Tetragonal Ru3CoNiAl5 from first principles

The starting structure is that of RuAl (Pm-3m), with 1/5 of the Ru replaced by Ni and 1/5 of the Ru replaced by Co in one ordered arrangement.

Method
Structure relaxed by PBEsol in our DFT code. Also run on that structure: the hybrid HSE06 (our DFT code). Relaxed separately: the machine-learned potential MACE-MPA-0.

Computing times, on virtual CPUs of a shared AMD EPYC server
Method | k-points | One run
PBEsol (our DFT code) | 12×12×3 | 56 s on 1 CPU
r2SCAN (VASP) | 12×12×3 | not given
HSE06 (our DFT code) | 11×11×3 | 64 s on 6 CPUs
MACE-MPA-0 | n/a | under 1 s on 1 CPU
One run is the wall time to compute the 10-atom cell from scratch, at fixed geometry with those k-points, plus any analysis of its bands, orbitals and charges, which differs between methods.

The properties listed below are for a state with no moment on Co or Ni. HSE06 tends to make a metal's bands too wide and its moments too large, so a GGA is often nearer to measurement. The density of states is a broadened average over interpolated bands, and can be 20% or more from the value at the Fermi level itself.

Structure
The crystal is tetragonal (P4mm). Its primitive cell in fractional coordinates:
a, b, c = 2.948, 2.948, 14.465 Å; α, β, γ = 90°, 90°, 90°
Al 0 0 0.9999
Al 0 0 0.7968
Al 0 0 0.5996
Al 0 0 0.3983
Al 0 0 0.2054
Co 0.5 0.5 0.3022
Ni 0.5 0.5 0.698
Ru 0.5 0.5 0.8947
Ru 0.5 0.5 0.5007
Ru 0.5 0.5 0.1044

Properties
Property | PBEsol | HSE06 | MACE-MPA-0
Formation energy (eV/atom) | −0.648 | n/a | −0.663
Volume per atom (Å³) | 12.57 | n/a | 12.95
Bulk modulus (GPa) | 201 | n/a | 182
Density of states at E_F (states/eV per atom) | 0.57 | 0.31 | n/a
Shear modulus (GPa) | 113 | n/a | 111
Debye temperature from elasticity (K) | 557 | n/a | 555
Highest phonon at Γ (cm⁻¹) | 389 | n/a | 352

It has no band gap in PBEsol. It has none in HSE06 either.

Stability
At 0 K, PBEsol finds no imaginary vibration at the zone centre.